Computed properties of MgCu2SiTe4 (Pmn21)

MgCu2SiTe4 was derived from MgCu2SiS4 (Pmn21) by replacing S by Te.

How was it computed?
The geometry is from HSE06 (VASP, 500 eV cutoff) under symmetry constraints. Values from r2SCAN (VASP) and the machine-learned potential MACE-MPA-0 follow a separate relaxation.

Computing times, on virtual CPUs of a shared AMD EPYC server
Method | k-points | One run
HSE06 (VASP) | 2×2×2 | 7.2 min on 16 CPUs
r2SCAN (VASP) | 3×4×4 | 5.5 min on 16 CPUs
mBJ (VASP) | 3×4×4 | 21 min on 4 CPUs
Hartree-Fock (VASP) | 2×2×2 | 5.4 min on 16 CPUs
MACE-MPA-0 | n/a | under 1 s on 1 CPU
One run is the wall time to compute the 16-atom cell from scratch, at fixed geometry with those k-points, plus any analysis of its bands, orbitals and charges, which differs between methods. Semilocal runs correct the energies, forces and stresses of HSE06 (VASP) for a coarse k-mesh, and a single run's time leaves them out.

Spin-orbit coupling is left out of the properties listed below, though the crystal holds Te. The HSE06 k-mesh is coarse, which can put its gap about 0.1 eV off.

Where are the atoms?
data_MgCu2SiTe4
_symmetry_space_group_name_H-M 'Pmn21'
_symmetry_Int_Tables_number 31
_cell_length_a 8.634
_cell_length_b 7.359
_cell_length_c 7.051
_cell_angle_alpha 90
_cell_angle_beta 90
_cell_angle_gamma 90
loop_
_atom_site_label
_atom_site_fract_x
_atom_site_fract_y
_atom_site_fract_z
Mg1 0 0.654 0.5093
Si1 0 0.3257 0.0072
Te1 0 0.6537 0.111
Te2 0 0.3015 0.6484
Te3 0.2331 0.1571 0.1339
Cu1 0.2524 0.1756 0.5016

What does the calculation predict?
Property | HSE06 | r2SCAN | MACE-MPA-0
Band gap (eV) | 1.64 | 1.01 | n/a
Formation energy (eV/atom) | −0.412 | −0.342 | −0.304
Volume per atom (Å³) | 28.00 | 27.77 | 28.70
Bulk modulus (GPa) | n/a | n/a | 46
Harmonic-mean electron mass (m_e) | n/a | 0.391 | n/a

In HSE06 the gap is indirect; the valence edge is mainly Te p and Cu d. Hartree-Fock typically makes a semiconductor's gap 5.9 eV too wide. Hartree-Fock in the program VASP disagrees on the band gap, giving 7.20 eV.

What is known of its stability?
At 0 K, MACE-MPA-0 finds no imaginary vibration at the zone centre.